Relaxed structures: MnFePtNi

In MnFePtNi, one Fe atom in 8 was replaced by Cr or Ag. All runs used one cell of 32 atoms, in which the atoms and the lattice relaxed.

MnFePtNi (P4mm), spin-polarized, relaxed in LDA:
{"group": "P4mm", "cell": {"a": 2.609, "c": 6.968}, "sites": [["Fe", "1a", 0, 0, 0.9808], ["Mn", "1a", 0, 0, 0.5173], ["Ni", "1b", 0.5, 0.5, 0.7554], ["Pt", "1b", 0.5, 0.5, 0.2466]]}

Cr substituting for Fe in MnFePtNi (P4mm), 1 in 8, spin-polarized, relaxed in LDA:
{"group": "I4mm", "cell": {"a": 7.37, "c": 13.988}, "sites": [["Cr", "2a", 0, 0, 0.008], ["Fe", "2a", 0, 0, 0.5098], ["Fe", "4b", 0, 0.5, 0.0096], ["Fe", "8c", 0.2475, 0.2475, 0.0097], ["Mn", "2a", 0, 0, 0.2421], ["Mn", "2a", 0, 0, 0.741], ["Mn", "4b", 0, 0.5, 0.241], ["Mn", "8c", 0.2499, 0.2499, 0.7415], ["Ni", "8d", 0, 0.2484, 0.123], ["Ni", "8d", 0, 0.2506, 0.622], ["Pt", "8d", 0, 0.2495, 0.8765], ["Pt", "8d", 0, 0.2505, 0.3767]]}

Ag substituting for Fe in MnFePtNi (P4mm), 1 in 8, spin-polarized, relaxed in LDA:
{"group": "I4mm", "cell": {"a": 7.422, "c": 13.97}, "sites": [["Ag", "2a", 0, 0, 0.9853], ["Fe", "2a", 0, 0, 0.4906], ["Fe", "4b", 0, 0.5, 0.4926], ["Fe", "8c", 0.2449, 0.2449, 0.4904], ["Mn", "2a", 0, 0, 0.2587], ["Mn", "2a", 0, 0, 0.7613], ["Mn", "4b", 0, 0.5, 0.2571], ["Mn", "8c", 0.2498, 0.2498, 0.2588], ["Ni", "8d", 0, 0.2497, 0.3774], ["Ni", "8d", 0, 0.2629, 0.8742], ["Pt", "8d", 0, 0.2491, 0.6238], ["Pt", "8d", 0, 0.2516, 0.1267]]}
